Relaxed structures: Au3In2Ga4

Films of Au3In2Ga4 were cut with (0001) or (10-10) faces. Each has the bulk's composition, and bare surfaces. Indices refer to the conventional cell of the ordered crystal (P-3m1). The in-plane lattice was held at the bulk's, and all atoms relaxed.

The (0001) surface of Au3In2Ga4 (P-3m1), 10.8 Å film, relaxed in PBEsol (GPAW):
9
Lattice="4.431 0 0 -2.2155 3.8374 0 0 0 21.9593" pbc="T T F"
In 0 2.558 6.532
Au 2.215 1.279 7.571
Ga 0 0 8.315
Ga 2.215 1.279 10.175
Au 0 0 10.98
Ga 0 2.558 11.784
Ga 0 0 13.645
Au 0 2.558 14.388
In 2.215 1.279 15.427

The (10-10) surface of Au3In2Ga4 (P-3m1), 7.7 Å film, relaxed in PBEsol (GPAW):
18
Lattice="4.431 0 0 0 10.7818 0 0 0 19.3954" pbc="T T F"
In 0 6.177 6.409
Au 0 3.412 6.719
Ga 0 0.812 6.757
Ga 2.215 8.091 7.549
Ga 2.215 2.595 7.788
Au 2.215 10.68 7.818
Au 0 7.377 8.986
Ga 0 9.92 9.09
In 0 4.485 9.224
In 2.215 6.297 10.171
Ga 2.215 0.862 10.306
Au 2.215 3.405 10.41
Au 0 0.102 11.577
Ga 0 8.187 11.608
Ga 0 2.69 11.846
Ga 2.215 9.97 12.638
Au 2.215 7.37 12.676
In 2.215 4.605 12.986
